Computed properties of Y2RePt3Si4 (P-4m2)

Y2RePt3Si4 was derived from Y2MnPt3Si4 (P-4m2) by replacing Mn by Re.

Method
Structure relaxed by r2SCAN in our DFT code. Relaxed separately: the hybrid HSE06 (our DFT code), PBEsol (our DFT code) and the machine-learned potential SevenNet-0.

Computing times, on virtual CPUs of a shared AMD EPYC server
Method | k-points | One run
r2SCAN (our DFT code) | 8×8×3 | 59 s on 1 CPU
r2SCAN (VASP) | 8×8×3 | not given
PBEsol (our DFT code) | 8×8×3 | 36 s on 1 CPU
r2SCAN+rVV10 (our DFT code) | 8×8×3 | 2.7 min on 1 CPU
HSE12s (our DFT code) | 8×8×3 | 54 s on 6 CPUs
HSE06 (our DFT code) | 8×8×3 | 54 s on 6 CPUs
SevenNet-0 | n/a | under 1 s on 1 CPU
One run is the wall time to compute the 10-atom cell from scratch, at fixed geometry with those k-points, plus any analysis of its bands, orbitals and charges, which differs between methods.

HSE06 tends to make a metal's bands too wide and its moments too large, so a GGA is often nearer to measurement. The density of states is a broadened average over interpolated bands, and can be 20% or more from the value at the Fermi level itself.

Properties
Property | r2SCAN | HSE06 | PBEsol | SevenNet-0
Formation energy (eV/atom) | −1.053 | −1.114 | −1.025 | −0.964
Volume per atom (Å³) | 17.10 | 16.98 | 16.85 | 17.35
Bulk modulus (GPa) | 175 | 177 | 177 | 164
Density of states at E_F (states/eV per atom) | 0.33 | 0.27 | 0.37 | n/a
Shear modulus (GPa) | 72 | 74 | 69 | 31
Debye temperature from elasticity (K) | 341 | 346 | 335 | 227
Highest phonon at Γ (cm⁻¹) | n/a | 421 | 422 | 373

It has no band gap in r2SCAN. It has none in HSE12s or HSE06 either.

Stability
At 0 K, PBEsol finds no imaginary vibration at the zone centre.

Structure
The crystal is tetragonal (P-4m2). Its primitive cell in extended XYZ format, in Å:
10
Lattice="4.1699 0 0 0 4.1699 0 0 0 9.8338" pbc="T T T"
Si 2.085 2.085 4.917
Si 0 0 4.917
Si 0 2.085 8.573
Si 2.085 0 1.261
Re 0 0 0
Y 0 2.085 2.499
Y 2.085 0 7.335
Pt 2.085 2.085 0
Pt 0 2.085 6.152
Pt 2.085 0 3.682